Computed properties of ZnLa5S8 (I-4)

ZnLa5S8 was modelled from CaLa5S8 (I-4) by replacing Ca by Zn.

We optimised the atoms and lattice with plane-wave r2SCAN, keeping the symmetry. For comparison we relaxed it with PBEsol and the machine-learned potential PET-OMat-S.

Computing times, on virtual CPUs of a shared AMD EPYC server
Method | k-points | One run
r2SCAN | 5×5×5 | 94 s on 1 CPU
PBEsol | 5×5×5 | 53 s on 1 CPU
r2SCAN+SOC | 5×5×5 | 2.2 min on 2 CPUs
PET-OMat-S | n/a | under 1 s on 1 CPU
One run is the wall time to compute the 14-atom cell from scratch, at fixed geometry with those k-points, plus any analysis of its bands, orbitals and charges, which differs between methods.

A machine-learned potential finds that this structure, once disturbed, distorts and gains at least 34 meV per atom. The formation energy's elemental references include the S8 molecule. The density of states is a broadened average over interpolated bands, and can be 20% or more from the value at the Fermi level itself.

{"space_group": "I-4 (No. 82)", "abc_angstrom": [8.705, 8.705, 8.787], "angles": [90, 90, 90], "sites": [["S", "8g", 0.0643, 0.6841, 0.0453], ["S", "8g", 0.1827, 0.0788, 0.3172], ["Zn", "2a", 0, 0, 0], ["La", "2d", 0.5, 0, 0.25], ["La", "8g", 0.2515, 0.3675, 0.1337]]}

At 0 K, r2SCAN finds a vibration that is very soft or unstable.

Property | r2SCAN | PBEsol | PET-OMat-S
Formation energy (eV/atom) | −2.205 | −1.966 | −1.919
Volume per atom (Å³) | 23.78 | 22.55 | 23.69
Density of states within 0.4 eV of E_F (states/eV per atom) | 0.23 | 0.26 | n/a
Highest phonon at Γ (cm⁻¹) | n/a | 280 | 281

It has no band gap in r2SCAN, and the states at the Fermi level are mainly Zn s and La d.